Trigonal NaNiW2O8 from first principles

The starting structure is that of RbFeMo2O8 (P-3m1), with Fe replaced by Ni, Mo replaced by W, and Rb replaced by Na.

VASP relaxed the atoms and the lattice in PBE+U, with PBE PAW potentials (O, Na_pv, Ni_pv, W_sv), a 520 eV cutoff, Gaussian smearing of 0.05 eV, U = 6.2 eV on Ni d, U = 6.2 eV on W d and 5×5×4 k-points along the computed cell's own vectors. r2SCAN was run once at that geometry, with no U, from the same starting spins. The spins are collinear and spin–orbit coupling is left out, so no moment has an orbital part. An atom's moment is the part within a sphere round it, so the atoms' moments needn't add up to the cell's. In a test, such moments on V to Ni lay typically 0.2 to 0.4 μB from measured ordered moments. In a test, a search of spin orders like the one below ended with antiparallel spins for three in four known antiferromagnets, and with parallel ones for seven in eight ferromagnets.

Computing times, on virtual CPUs of a shared Intel Xeon server
Method | k-points | Work | Runs | Total CPU time
PBE+U (VASP) | 5×5×4 | 1 cell of 12 atoms, relaxed | 21 | 31 h
r2SCAN (VASP) | 5×5×4 | 1 cell of 12 atoms, fixed geometry | 1 | 11 min
A total includes any relaxation, mostly from another method's geometry, and further runs for band edges, spin states, other properties or references, whose cells and meshes can differ.

The atoms moved far, or the cell changed much in shape, as it relaxed. So its bonds may not be those of the starting structure. In a metal, r2SCAN tends to overstate moments. The PBE+U formation energy is against the pure elements, each relaxed by the same method but with no U on Ni or W. It includes the fitted corrections of Wang et al. (2021) that the Materials Project uses: −0.687 eV for each O, −2.541 eV for each Ni and −4.438 eV for each W. In a test on known compounds, such values lay typically 0.05 eV per atom from measured enthalpies, and over 0.18 in one case of ten. It doesn't show whether the crystal is stable against other compounds.

Net spin moment of the 12-atom cell: PBE+U gives 1.00 μB, r2SCAN gives 3.00 μB
Formation energy: PBE+U gives −1.812 eV/atom
Volume: PBE+U gives 15.65 Å³ per atom

In PBE+U the state given has parallel spins, and no gap or one of under 0.1 eV. Its spins started with sizes of 3 μB on Ni and 0.6 μB on W. The crystal was first relaxed from a start with parallel spins, and two other patterns of signs were then tried at that geometry. The first state is the one given. The nearest other had antiparallel spins that cancel, and lay 11 meV per atom of Ni above it. An order that wasn't tried may lie lower. The relaxation kept the symmetry of the atoms and their starting spins. Any distortions of under 0.02 Å were then averaged out. r2SCAN reached another spin state than PBE+U did.

The crystal is trigonal (P-3m1). Its 12-atom cell in JSON:
{"lattice_angstrom": [[5.8465, 0.0, 0.0], [-2.9232, 5.0632, 0.0], [0.0, 0.0, 6.3429]], "species": ["O", "O", "O", "O", "O", "O", "O", "O", "Na", "Ni", "W", "W"], "fractional": [[0.8399, 0.1601, 0.8081], [0.8399, 0.6798, 0.8081], [0.3202, 0.1601, 0.8081], [0.6798, 0.8399, 0.1919], [0.3333, 0.6667, 0.5537], [0.6667, 0.3333, 0.4463], [0.1601, 0.3202, 0.1919], [0.1601, 0.8399, 0.1919], [0.0, 0.0, 0.5], [0.0, 0.0, 0.0], [0.3333, 0.6667, 0.2724], [0.6667, 0.3333, 0.7276]]}

Spin moments in μB, in the same order of atoms:
PBE+U: −0.10 −0.10 −0.10 −0.10 −0.09 −0.09 −0.10 −0.10 0.00 1.74 0.10 0.10
r2SCAN: 0.14 0.14 0.14 0.14 0.05 0.05 0.14 0.14 0.00 1.97 0.00 0.00